Relaxed structures: BaS2

Films of BaS2 with (100) faces were cut to different thicknesses. Each has the bulk's composition, and bare surfaces. The in-plane lattice was held at the bulk's, and all atoms relaxed.

BaS2 (Cmmm), relaxed in PBE (Quantum ESPRESSO):
{"group": "Cmmm", "cell": {"a": 4.322, "b": 10.027, "c": 4.267}, "sites": [["Ba", "2a", 0, 0, 0], ["S", "4j", 0, 0.3929, 0.5]]}

The (100) surface of BaS2 (Cmmm), 4.3 Å film, relaxed in PBE (Quantum ESPRESSO):
6
Lattice="10.027 0 0 0 4.2673 0 0 0 15.1534" pbc="T T F"
S 1.074 2.134 6.563
S 8.953 2.134 6.563
Ba 5.014 0 6.883
Ba 0 0 8.27
S 3.939 2.134 8.591
S 6.088 2.134 8.591

The (100) surface of BaS2 (Cmmm), 6.5 Å film, relaxed in PBE (Quantum ESPRESSO):
9
Lattice="10.027 0 0 0 4.2673 0 0 0 17.3068" pbc="T T F"
S 1.023 2.134 6.419
S 9.004 2.134 6.419
Ba 5.014 0 6.934
Ba 0 0 8.653
S 3.488 2.134 8.653
S 6.539 2.134 8.653
Ba 5.014 0 10.373
S 1.023 2.134 10.888
S 9.004 2.134 10.888

The (100) surface of BaS2 (Cmmm), 8.6 Å film, relaxed in PBE (Quantum ESPRESSO):
12
Lattice="10.027 0 0 0 4.2673 0 0 0 19.4602" pbc="T T F"
S 1.071 2.134 6.568
S 8.956 2.134 6.568
Ba 5.014 0 6.669
Ba 0 0 8.415
S 3.925 2.134 8.438
S 6.102 2.134 8.438
Ba 5.014 0 11.045
S 1.089 2.134 11.022
S 8.938 2.134 11.022
Ba 0 0 12.791
S 3.943 2.134 12.892
S 6.084 2.134 12.892

The (100) surface of BaS2 (Cmmm), 10.8 Å film, relaxed in PBE (Quantum ESPRESSO):
15
Lattice="10.027 0 0 0 4.2673 0 0 0 21.6136" pbc="T T F"
S 1.057 2.134 6.53
S 8.97 2.134 6.53
Ba 5.014 0 6.719
Ba 0 0 8.556
S 3.916 2.134 8.575
S 6.111 2.134 8.575
Ba 5.014 0 10.807
S 1.069 2.134 10.807
S 8.958 2.134 10.807
S 3.916 2.134 13.038
S 6.111 2.134 13.038
Ba 0 0 13.057
Ba 5.014 0 14.895
S 1.057 2.134 15.084
S 8.97 2.134 15.084
